Computed properties of Ag2ZnCl4 (Ama2)

This crystal was derived from Ag2ZnCl4 (I-4) by rearranging the Zn and Ag atoms into a pattern of space group Ama2.

PBEsol: plane-wave DFT (VASP), gave the structure
HSE06: hybrid DFT (VASP), at the PBEsol geometry
SevenNet-0: machine-learned potential, relaxed for itself

Computing times, on virtual CPUs of a shared AMD EPYC server
Method | k-points | One run
PBEsol (VASP) | 4×4×3 | not given
r2SCAN (GPAW) | 4×4×3 | 34 min on 8 CPUs
CAM-B3LYP (VASP) | 2×2×2 | not given
HSE06 (VASP) | 2×2×2 | not given
SevenNet-0 | n/a | under 1 s on 1 CPU
One run is the wall time to compute the 14-atom cell from scratch, at fixed geometry with those k-points, plus any analysis of its bands, orbitals and charges, which differs between methods.

An atom moved by 1.0 Å as the cell relaxed, so its bonds may not be those that it was built with. The cell's proportions changed by 26% as it relaxed.

{"space_group": "Ama2 (No. 40)", "abc_angstrom": [7.36, 7.671, 12.925], "angles": [90, 90, 90], "sites": [["Cl", "8c", 0.004, 0.2661, 0.0951], ["Cl", "4b", 0.25, 0.4253, 0.3502], ["Cl", "4b", 0.75, 0.0305, 0.3836], ["Zn", "4a", 0, 0, 0.4875], ["Ag", "4a", 0, 0, 0.9764], ["Ag", "4b", 0.25, 0.128, 0.7108]]}

Property | Method and value
Band gap (eV) | PBEsol gives 1.76, HSE06 gives 3.33
Formation energy (eV/atom) | PBEsol gives −0.700, SevenNet-0 gives −0.809
Volume per atom (Å³) | PBEsol gives 26.06, SevenNet-0 gives 29.76
Harmonic-mean electron mass (m_e) | PBEsol gives 0.381

In PBEsol the gap is direct in this ordered cell; the valence edge is mainly Ag d and Cl p; the conduction edge is mainly Ag s and Cl s. CAM-B3LYP typically makes a semiconductor's gap 2.5 eV too wide. The hybrid CAM-B3LYP in the program VASP disagrees on the band gap, giving 6.26 eV. The tight-binding model GFN1-xTB has no result, as it relaxes the crystal to another structure.

At 0 K, SevenNet-0 finds a vibration that is very soft or unstable. In PBEsol another ordering, of space group C2, lies 33 meV/atom lower.